Relaxed structures: Ba3MnSb2O6

In Ba3MnSb2O6, one Ba atom in 9 (9-fold site) was replaced by K, Cs or La. All runs used one cell of 36 atoms, in which the atoms and the lattice relaxed.

Ba3MnSb2O6 (P-3), spin-polarized, relaxed in r2SCAN:
{"group": "P-3", "cell": {"a": 5.868, "c": 7.01}, "sites": [["Ba", "1a", 0, 0, 0], ["Ba", "2d", "1/3", "2/3", 0.3579], ["Mn", "1b", 0, 0, 0.5], ["O", "6g", 0.1712, 0.8285, 0.682], ["Sb", "2d", "1/3", "2/3", 0.8509]]}

Ba3MnSb2O6 (P-3), spin-polarized, relaxed in PBEsol:
{"group": "P-3", "cell": {"a": 5.786, "c": 6.916}, "sites": [["Ba", "1a", 0, 0, 0], ["Ba", "2d", "1/3", "2/3", 0.3589], ["Mn", "1b", 0, 0, 0.5], ["O", "6g", 0.1679, 0.3366, 0.6786], ["Sb", "2d", "1/3", "2/3", 0.8555]]}

K substituting for Ba (9-fold site) in Ba3MnSb2O6 (P-3), 1 in 9, spin-polarized, relaxed in r2SCAN:
{"group": "R3", "cell": {"a": 10.178, "c": 21.016}, "sites": [["Ba", "3a", 0, 0, 0.1191], ["Ba", "3a", 0, 0, 0.7863], ["Ba", "9b", 0.0012, 0.3358, 0.2131], ["Ba", "9b", 0.0019, 0.6678, 0.0006], ["K", "3a", 0, 0, 0.4526], ["Mn", "9b", 0.0003, 0.6694, 0.4995], ["O", "9b", 0.0002, 0.4966, 0.4383], ["O", "9b", 0.0011, 0.8384, 0.8939], ["O", "9b", 0.0069, 0.4981, 0.7724], ["O", "9b", 0.1623, 0.1617, 0.228], ["O", "9b", 0.1652, 0.1646, 0.5629], ["O", "9b", 0.1653, 0.3403, 0.4389], ["Sb", "3a", 0, 0, 0.2828], ["Sb", "3a", 0, 0, 0.6139], ["Sb", "3a", 0, 0, 0.95], ["Sb", "9b", 0.0007, 0.3339, 0.0509]]}

K substituting for Ba (9-fold site) in Ba3MnSb2O6 (P-3), 1 in 9, spin-polarized, relaxed in PBEsol:
{"group": "R3", "cell": {"a": 10.037, "c": 20.727}, "sites": [["Ba", "3a", 0, 0, 0.453], ["Ba", "3a", 0, 0, 0.7862], ["Ba", "9b", 0.0009, 0.3318, 0.2129], ["Ba", "9b", 0.0014, 0.6676, 0.6672], ["K", "3a", 0, 0, 0.1193], ["Mn", "9b", 0.0002, 0.6687, 0.1663], ["O", "9b", 0.0012, 0.8355, 0.5595], ["O", "9b", 0.0066, 0.5011, 0.4401], ["O", "9b", 0.1652, 0.1647, 0.8936], ["O", "9b", 0.1654, 0.6668, 0.8949], ["O", "9b", 0.1659, 0.3335, 0.4396], ["O", "9b", 0.1684, 0.3402, 0.1066], ["Sb", "3a", 0, 0, 0.2817], ["Sb", "3a", 0, 0, 0.6181], ["Sb", "3a", 0, 0, 0.9512], ["Sb", "9b", 0.001, 0.334, 0.7161]]}

Cs substituting for Ba (9-fold site) in Ba3MnSb2O6 (P-3), 1 in 9, spin-polarized, relaxed in r2SCAN:
{"group": "R3", "cell": {"a": 10.228, "c": 21.163}, "sites": [["Ba", "3a", 0, 0, 0.1178], ["Ba", "3a", 0, 0, 0.7871], ["Ba", "9b", 0, 0.3346, 0.2131], ["Ba", "9b", 0.0044, 0.6689, 0.0008], ["Cs", "3a", 0, 0, 0.4471], ["Mn", "9b", 0.0003, 0.6673, 0.4997], ["O", "9b", 0.0015, 0.4999, 0.4381], ["O", "9b", 0.003, 0.8396, 0.8946], ["O", "9b", 0.0139, 0.4991, 0.7722], ["O", "9b", 0.1633, 0.1609, 0.2257], ["O", "9b", 0.1674, 0.6682, 0.2327], ["O", "9b", 0.1676, 0.3477, 0.4395], ["Sb", "3a", 0, 0, 0.2795], ["Sb", "3a", 0, 0, 0.6148], ["Sb", "3a", 0, 0, 0.9498], ["Sb", "9b", 0.0009, 0.3367, 0.3848]]}

Cs substituting for Ba (9-fold site) in Ba3MnSb2O6 (P-3), 1 in 9, spin-polarized, relaxed in PBEsol:
{"group": "R3", "cell": {"a": 10.091, "c": 20.861}, "sites": [["Ba", "3a", 0, 0, 0.4538], ["Ba", "3a", 0, 0, 0.785], ["Ba", "9b", 0.0007, 0.3352, 0.8794], ["Ba", "9b", 0.0036, 0.6684, 0.6675], ["Cs", "3a", 0, 0, 0.1137], ["Mn", "9b", 0.0003, 0.6667, 0.1665], ["O", "9b", 0.0012, 0.5017, 0.1061], ["O", "9b", 0.0029, 0.8366, 0.5604], ["O", "9b", 0.0135, 0.5024, 0.4399], ["O", "9b", 0.1639, 0.6674, 0.8978], ["O", "9b", 0.166, 0.164, 0.8918], ["O", "9b", 0.1708, 0.3473, 0.1071], ["Sb", "3a", 0, 0, 0.2823], ["Sb", "3a", 0, 0, 0.6179], ["Sb", "3a", 0, 0, 0.9479], ["Sb", "9b", 0.0006, 0.3359, 0.05]]}

La substituting for Ba (9-fold site) in Ba3MnSb2O6 (P-3), 1 in 9, spin-polarized, relaxed in r2SCAN:
{"group": "R3", "cell": {"a": 10.121, "c": 20.947}, "sites": [["Ba", "3a", 0, 0, 0.4519], ["Ba", "3a", 0, 0, 0.7873], ["Ba", "9b", 0.0021, 0.6668, 0.9995], ["Ba", "9b", 0.0027, 0.3354, 0.8817], ["La", "3a", 0, 0, 0.1305], ["Mn", "9b", 0.0004, 0.6677, 0.4998], ["O", "9b", 0.0009, 0.8384, 0.8952], ["O", "9b", 0.0011, 0.8443, 0.2197], ["O", "9b", 0.0091, 0.5, 0.772], ["O", "9b", 0.1599, 0.3345, 0.4397], ["O", "9b", 0.1629, 0.1614, 0.5608], ["O", "9b", 0.1699, 0.3449, 0.7728], ["Sb", "3a", 0, 0, 0.2903], ["Sb", "3a", 0, 0, 0.6171], ["Sb", "3a", 0, 0, 0.9528], ["Sb", "9b", 0.0036, 0.3352, 0.7156]]}

La substituting for Ba (9-fold site) in Ba3MnSb2O6 (P-3), 1 in 9, spin-polarized, relaxed in PBEsol:
{"group": "R3", "cell": {"a": 9.967, "c": 20.674}, "sites": [["Ba", "3a", 0, 0, 0.4531], ["Ba", "3a", 0, 0, 0.7878], ["Ba", "9b", 0.0003, 0.3328, 0.8811], ["Ba", "9b", 0.0011, 0.6671, 0.9996], ["La", "3a", 0, 0, 0.128], ["Mn", "9b", 0.0004, 0.667, 0.1666], ["O", "9b", 0.0022, 0.8419, 0.22], ["O", "9b", 0.0029, 0.8359, 0.8932], ["O", "9b", 0.006, 0.5016, 0.7736], ["O", "9b", 0.1658, 0.3376, 0.4409], ["O", "9b", 0.1663, 0.1648, 0.5594], ["O", "9b", 0.1756, 0.3519, 0.774], ["Sb", "3a", 0, 0, 0.29], ["Sb", "3a", 0, 0, 0.6194], ["Sb", "3a", 0, 0, 0.9551], ["Sb", "9b", 0.0026, 0.3352, 0.7137]]}
